Relaxed structures: Al3B4N4P3

In Al3B4N4P3, every B atom was replaced by Ga or In. Each began in the structure of Al3B4N4P3, and the atoms and the lattice relaxed within its symmetry.

Al3B4N4P3 (Imm2), relaxed in rev-vdW-DF2 (VASP):
{"group": "Imm2", "cell": {"a": 2.794, "b": 2.794, "c": 38.562}, "sites": [["Al", "2a", 0, 0, 0.1602], ["Al", "2a", 0, 0, 0.4439], ["Al", "2a", 0, 0, 0.8137], ["B", "2a", 0, 0, 0.0347], ["B", "2a", 0, 0, 0.2597], ["B", "2a", 0, 0, 0.5796], ["B", "2a", 0, 0, 0.7144], ["N", "2b", 0, 0.5, 0.0574], ["N", "2b", 0, 0.5, 0.1919], ["N", "2b", 0, 0.5, 0.2816], ["N", "2b", 0, 0.5, 0.7367], ["P", "2b", 0, 0.5, 0.5005], ["P", "2b", 0, 0.5, 0.6125], ["P", "2b", 0, 0.5, 0.8631]]}

Al3Ga4N4P3 (Imm2), relaxed in rev-vdW-DF2 (VASP):
{"group": "Imm2", "cell": {"a": 3.491, "b": 3.494, "c": 34.008}, "sites": [["Al", "2a", 0, 0, 0.1602], ["Al", "2a", 0, 0, 0.4236], ["Al", "2a", 0, 0, 0.8359], ["Ga", "2a", 0, 0, 0.0111], ["Ga", "2a", 0, 0, 0.2778], ["Ga", "2a", 0, 0, 0.5732], ["Ga", "2a", 0, 0, 0.7182], ["N", "2b", 0, 0.5, 0.0421], ["N", "2b", 0, 0.5, 0.1882], ["N", "2b", 0, 0.5, 0.308], ["N", "2b", 0, 0.5, 0.7481], ["P", "2b", 0, 0.5, 0.4673], ["P", "2b", 0, 0.5, 0.6166], ["P", "2b", 0, 0.5, 0.8798]]}

Al3In4N4P3 (Imm2), relaxed in rev-vdW-DF2 (VASP):
{"group": "Imm2", "cell": {"a": 3.677, "b": 3.678, "c": 36.125}, "sites": [["Al", "2b", 0, 0.5, 0.1591], ["Al", "2b", 0, 0.5, 0.42], ["Al", "2b", 0, 0.5, 0.8409], ["In", "2b", 0, 0.5, 0.006], ["In", "2b", 0, 0.5, 0.2833], ["In", "2b", 0, 0.5, 0.5739], ["In", "2b", 0, 0.5, 0.7169], ["N", "2a", 0, 0, 0.0399], ["N", "2a", 0, 0, 0.183], ["N", "2a", 0, 0, 0.3172], ["N", "2a", 0, 0, 0.7501], ["P", "2a", 0, 0, 0.4592], ["P", "2a", 0, 0, 0.6202], ["P", "2a", 0, 0, 0.8804]]}
